ScGaInBN4 (Pm)

ScGaInBN4 was derived from Sc2InAlN4 (Pm; itself made from GaAlN2 by substitution) by making a 1 + 1 superlattice of Sc and Ga (010) planes ({11-20} on the underlying hexagonal axes), then replacing Al by B.

We optimised the atoms and lattice with plane-wave r2SCAN in VASP, keeping the symmetry. For comparison we relaxed it with the hybrid HSE06 (VASP) and PBEsol (VASP).

Computing times, on virtual CPUs of a shared Intel Xeon server
Method | k-points | One run
r2SCAN (VASP) | 8×5×5 | 3.3 min on 1 CPU
PBEsol (VASP) | 8×5×5 | 2.1 min on 1 CPU
HSE06 (VASP) | 5×3×3 | 4.7 min on 16 CPUs
RPA@r2SCAN (VASP) | n/a | 43 min on 16 CPUs
One run is the wall time to compute the 8-atom cell from scratch, at fixed geometry with those k-points, plus any analysis of its bands, orbitals and charges, which differs between methods. Semilocal runs correct the energies, forces and stresses of HSE06 (VASP) for a coarse k-mesh, and a single run's time leaves them out. The RPA's time for a cell covers about twenty starts of its program, on the primitive cell and several k-meshes, which count as one run.

A machine-learned potential finds that this structure, once disturbed, distorts and gains at least 169 meV per atom. The HSE06 k-mesh is coarse, which can put its gap about 0.05 eV off.

The crystal is monoclinic (Pm). Its primitive cell in extended XYZ format, in Å:
8
Lattice="0 0 -3.2418 -0.0322 -5.0461 0 -5.6785 -0.0501 0" pbc="T T T"
N -1.541 -4.472 0
N -0.111 -1.595 0
N -5.012 -4.623 -1.621
N -2.775 -2.164 -1.621
B -0.155 -0.094 0
Ga -1.785 -2.554 0
Sc -4.833 -2.487 -1.621
In -2.863 -5.025 -1.621

Sc has 4 N at 2.06 to 2.14 Å; In has 4 N at 2.16 to 2.19 Å; Ga has 4 N at 1.93 to 1.94 Å.

At 0 K, r2SCAN finds a vibration that is very soft or unstable. The RPA's numerical error is about 5 meV per atom in a crystal with a clear gap and 15 in one without, or at times three times that, so it doesn't resolve smaller differences. In RPA@r2SCAN (VASP), at the r2SCAN geometry, this crystal's formation energy from the elements is −0.612 eV/atom.

Property | r2SCAN | HSE06 | PBEsol
Band gap (eV) | 1.67 | 2.48 | 1.33
Formation energy (eV/atom) | −0.714 | −0.615 | −0.657
Volume per atom (Å³) | 11.61 | 11.49 | 11.44
Harmonic-mean electron mass (m_e) | 0.236 | n/a | 0.230
Mean electronic permittivity | n/a | n/a | 7.26
Highest TO phonon at Γ (cm⁻¹) | n/a | n/a | 1009

In r2SCAN the gap is nearly direct; the valence edge is mainly N p; the conduction edge is mainly N s and In s.